Crystal record: Cu5NiSb2 (I4/mmm)

This crystal was built from Ni3In (Pm-3m) by replacing In by Sb, then replacing 83.3% of the Ni by Cu in an ordered pattern.

VASP relaxed the cell in r2SCAN, with PBE PAW potentials (Ni, Cu, Sb), a 500 eV cutoff, Gaussian smearing of 0.1 eV. A copy was also relaxed with PBEsol (VASP) and the machine-learned potential MACE-MPA-0.

Computing times, on virtual CPUs of a shared Intel Xeon server
Method | k-points | One run
r2SCAN (VASP) | 9×9×9 | not given
PBEsol (VASP) | 9×9×9 | not given
MACE-MPA-0 | n/a | under 1 s on 1 CPU
PBEsol+DMFT (w2dynamics) | 10×10×10 | 9.2 min on 8 CPUs
One run is the wall time to compute the 8-atom cell from scratch, at fixed geometry with those k-points, plus any analysis of its bands, orbitals and charges, which differs between methods. DMFT's k-points and times are for primitive cells, which can have fewer atoms, and one run covers its bands and all the iterations of its loop.

The properties listed below are for a state with no moment on Ni. The density of states is a broadened average over interpolated bands, and can be 20% or more from the value at the Fermi level itself.

data_Cu5NiSb2
_symmetry_space_group_name_H-M 'I4/mmm'
_symmetry_Int_Tables_number 139
_cell_length_a 5.374
_cell_length_b 5.374
_cell_length_c 7.79
_cell_angle_alpha 90
_cell_angle_beta 90
_cell_angle_gamma 90
loop_
_atom_site_label
_atom_site_fract_x
_atom_site_fract_y
_atom_site_fract_z
Cu1 0.25 0.25 0.25
Cu2 0 0 0
Ni1 0 0 0.5
Sb1 0 0.5 0

Property | Method and value
Formation energy (eV/atom) | r2SCAN gives 0.072, PBEsol gives 0.031, MACE-MPA-0 gives 0.063
Volume per atom (Å³) | r2SCAN gives 14.06, PBEsol gives 13.84, MACE-MPA-0 gives 14.47
Bulk modulus (GPa) | MACE-MPA-0 gives 110
Density of states within 0.4 eV of E_F (states/eV per atom) | r2SCAN gives 0.36, PBEsol gives 0.38

It has no band gap in r2SCAN, and the states at the Fermi level are mainly Cu d and Ni d. Dynamical mean-field theory (PBEsol+DMFT in w2dynamics; U = 8.5 eV and J = 0.93 eV on Ni d; a static U of 2 eV on Sb p) describes the paramagnet at 600 K. Such results depend on U and J, and some true Mott insulators stay metals. The paramagnet is a Fermi liquid. It has a mass enhancement of 1.2 and no large unscreened d moment.

At 0 K, MACE-MPA-0 finds no imaginary vibration in a supercell of 64 atoms. In r2SCAN it is unstable against its elements.